Mg2Pt9Ru (P4/mmm)

Mg2Pt9Ru was derived from Mg2Pt9Ni (P4/mmm) by replacing Ni by Ru.

Method
r2SCAN: meta-GGA DFT, gave the structure
HSE06: hybrid DFT, relaxed for itself
PBEsol: plane-wave DFT, relaxed for itself
PET-OMat-S: machine-learned potential, relaxed for itself

Computing times, on virtual CPUs of a shared AMD EPYC server
Method | k-points | One run
r2SCAN | 8×8×3 | 57 s on 1 CPU
PBEsol | 8×8×3 | 46 s on 1 CPU
r2SCAN+rVV10 | 8×8×3 | 58 s on 2 CPUs
HISS | 8×8×3 | 50 s on 8 CPUs
HSE06 | 8×8×3 | 52 s on 8 CPUs
PET-OMat-S | n/a | under 1 s on 1 CPU
One run is the wall time to compute the 12-atom cell from scratch, at fixed geometry with those k-points, plus any analysis of its bands, orbitals and charges, which differs between methods.

HSE06 tends to make a metal's bands too wide and its moments too large, so a GGA is often nearer to measurement. The density of states is a broadened average over interpolated bands, and can be 20% or more from the value at the Fermi level itself.

Structure
Tetragonal, P4/mmm (No. 123), with a = 3.914 Å, c = 11.795 Å
Mg 2g (0, 0, 0.3358)
Ru 1a (0, 0, 0)
Pt 1c (1/2, 1/2, 0), 2e (0, 1/2, 1/2), 2h (1/2, 1/2, 0.3329), 4i (0, 1/2, 0.1635)

Stability
At 0 K, PBEsol finds no imaginary vibration at the zone centre.

Properties
Property | Method and value
Formation energy (eV/atom) | r2SCAN gives −0.405, HSE06 gives −0.448, PBEsol gives −0.369, PET-OMat-S gives −0.375
Volume per atom (Å³) | r2SCAN gives 15.06, HSE06 gives 14.92, PBEsol gives 14.84, PET-OMat-S gives 15.39
Bulk modulus (GPa) | r2SCAN gives 229, HSE06 gives 232, PBEsol gives 237, PET-OMat-S gives 197
Density of states within 0.4 eV of E_F (states/eV per atom) | r2SCAN gives 0.92, HSE06 gives 0.62, PBEsol gives 0.96
Shear modulus (GPa) | r2SCAN gives 94, HSE06 gives 92, PBEsol gives 100, PET-OMat-S gives 79
Debye temperature from elasticity (K) | r2SCAN gives 312, HSE06 gives 309, PBEsol gives 321, PET-OMat-S gives 287
Highest phonon at Γ (cm⁻¹) | PBEsol gives 294, PET-OMat-S gives 280

It has no band gap in r2SCAN, and the states at the Fermi level are mainly Pt d and Ru d. It has none in HISS or HSE06 either.